Relaxed structures: GeBiSbTe4

A uniaxial stress strained a sheet of GeBiSbTe4 in its plane, at right angles to a shortest lattice vector. Positive strain is tensile. The atoms and the rest of the lattice relaxed, so that the only stress is the imposed one.

A sheet of GeBiSbTe4, relaxed in PBE (GPAW):
14
Lattice="0 4.323 0 -7.5041 0 0 0 0 24.0024" pbc="T T F"
Te -7.433 0 6.545
Te -3.835 2.161 6.502
Bi -2.513 0 8.24
Sb -6.24 2.161 8.245
Te -5.015 0 10.31
Te -1.242 2.161 10.323
Ge 0 0 12.001
Ge -3.752 2.161 12.001
Te -2.489 0 13.692
Te -6.262 2.161 13.679
Bi -4.991 0 15.763
Sb -1.264 2.161 15.757
Te -0.071 0 17.457
Te -3.669 2.161 17.5

A sheet of GeBiSbTe4, +1% uniaxial strain in its plane, at right angles to a shortest lattice vector, relaxed in PBE (GPAW):
14
Lattice="0 4.315 0 -7.5804 0 0 0 0 24.0024" pbc="T T F"
Te -3.906 2.157 6.524
Te -7.536 0 6.567
Bi -2.561 0 8.253
Sb -6.325 2.157 8.259
Te -5.073 0 10.317
Te -1.263 2.157 10.329
Ge 0 0 12.001
Ge -3.79 2.157 12.001
Te -2.508 0 13.686
Te -6.317 2.157 13.673
Bi -5.019 0 15.749
Sb -1.255 2.157 15.743
Te -0.044 0 17.435
Te -3.675 2.157 17.478

A sheet of GeBiSbTe4, +2% uniaxial strain in its plane, at right angles to a shortest lattice vector, relaxed in PBE (GPAW):
14
Lattice="0 4.3069 0 -7.6555 0 0 0 0 24.0024" pbc="T T F"
Te -3.974 2.153 6.545
Te -7.637 0 6.588
Bi -2.608 0 8.265
Sb -6.408 2.153 8.272
Te -5.129 0 10.322
Te -1.284 2.153 10.334
Ge 0 0 12.001
Ge -3.828 2.153 12.001
Te -2.526 0 13.68
Te -6.371 2.153 13.668
Bi -5.047 0 15.737
Sb -1.247 2.153 15.731
Te -0.019 0 17.415
Te -3.681 2.153 17.458

A sheet of GeBiSbTe4, +4% uniaxial strain in its plane, at right angles to a shortest lattice vector, relaxed in PBE (GPAW):
14
Lattice="0 4.2921 0 -7.8056 0 0 0 0 24.0024" pbc="T T F"
Te -0.028 0 6.628
Te -4.109 2.146 6.586
Bi -2.702 0 8.29
Sb -6.572 2.146 8.296
Te -5.239 0 10.333
Te -1.325 2.146 10.345
Ge 0 0 12.001
Ge -3.903 2.146 12.001
Te -2.566 0 13.669
Te -6.48 2.146 13.658
Bi -5.103 0 15.712
Sb -1.233 2.146 15.707
Te -7.777 0 17.374
Te -3.697 2.146 17.416

A sheet of GeBiSbTe4, +4% uniaxial strain in its plane, at right angles to a shortest lattice vector, other dimensions held, relaxed in PBE (GPAW):
14
Lattice="0 4.3237 0 -7.8056 0 0 0 0 24.0024" pbc="T T F"
Te -0.01 0 6.647
Te -4.091 2.162 6.605
Bi -2.688 0 8.301
Sb -6.558 2.162 8.308
Te -5.234 0 10.338
Te -1.321 2.162 10.349
Ge 0 0 12.001
Ge -3.903 2.162 12.001
Te -2.571 0 13.664
Te -6.485 2.162 13.653
Bi -5.117 0 15.701
Sb -1.247 2.162 15.695
Te -7.796 0 17.355
Te -3.715 2.162 17.397
